Relaxed structures: LiTaO3

In LiTaO3, every Li atom was replaced by H, Na or K. Each began in the structure of LiTaO3, and the atoms and the lattice relaxed within its symmetry.

HTaO3 (R-3), unstable to distortion according to a learned potential, relaxed in PBEsol (VASP):
{"group": "R-3", "cell": {"a": 4.931, "c": 16.131}, "sites": [["H", "6c", 0, 0, 0.4318], ["O", "18f", 0.0109, 0.3611, 0.2317], ["Ta", "6c", 0, 0, 0.1866]]}
